Zr3Pd2In (P4/mmm)

The starting structure is a calculated one from the Alexandria database (agm005789543).

The geometry is from r2SCAN (our DFT code, 500 eV cutoff) under symmetry constraints. Single-point runs followed with the hybrid HSE06 (our DFT code). Values from PBEsol (our DFT code) and the machine-learned potential MACE-MPA-0 follow a separate relaxation.

Computing times, on virtual CPUs of a shared Intel Xeon server
Method | k-points | One run
r2SCAN (our DFT code) | 11×11×3 | 53 s on 1 CPU
r2SCAN (VASP) | 11×11×3 | not given
PBEsol (our DFT code) | 11×11×3 | 26 s on 1 CPU
mTASK (VASP) | 11×11×3 | not given
r2SCAN+rVV10 (our DFT code) | 11×11×3 | 41 s on 1 CPU
HSE06 (our DFT code) | 10×10×3 | 45 s on 4 CPUs
MACE-MPA-0 | n/a | under 1 s on 1 CPU
PBEsol+DMFT (w2dynamics) | 12×12×4 | not given
One run is the wall time to compute the 6-atom cell from scratch, at fixed geometry with those k-points, plus any analysis of its bands, orbitals and charges, which differs between methods. DMFT's k-points and times are for primitive cells, which can have fewer atoms, and one run covers its bands and all the iterations of its loop.

HSE06 tends to make a metal's bands too wide and its moments too large, so a GGA is often nearer to measurement. The density of states is a broadened average over interpolated bands, and can be 20% or more from the value at the Fermi level itself.

data_Zr3Pd2In
_symmetry_space_group_name_H-M 'P4/mmm'
_symmetry_Int_Tables_number 123
_cell_length_a 3.191
_cell_length_b 3.191
_cell_length_c 11.602
_cell_angle_alpha 90
_cell_angle_beta 90
_cell_angle_gamma 90
loop_
_atom_site_label
_atom_site_fract_x
_atom_site_fract_y
_atom_site_fract_z
Zr1 0 0 0
Zr2 0 0 0.3117
Pd1 0.5 0.5 0.147
In1 0.5 0.5 0.5

At 0 K, MACE-MPA-0 finds no imaginary vibration in a supercell of 24 atoms.

Property | r2SCAN | HSE06 | PBEsol | MACE-MPA-0
Formation energy (eV/atom) | −0.543 | n/a | −0.538 | −0.507
Volume per atom (Å³) | 19.69 | n/a | 19.04 | 19.73
Bulk modulus (GPa) | n/a | n/a | 118 | 112
Density of states at E_F (states/eV per atom) | 0.80 | 0.67 | 0.88 | n/a
Highest phonon at Γ (cm⁻¹) | n/a | n/a | 197 | 174

It has no band gap in r2SCAN, and the states at the Fermi level are mainly Zr d. It has none in HSE06 either. Dynamical mean-field theory (PBEsol+DMFT in w2dynamics; U = 5.1 eV and J = 0.7 eV on Pd d) describes the paramagnet at 600 K. Such results depend on U and J. The paramagnet is a Fermi liquid. It has a mass enhancement of 1.0 and no large unscreened d moment.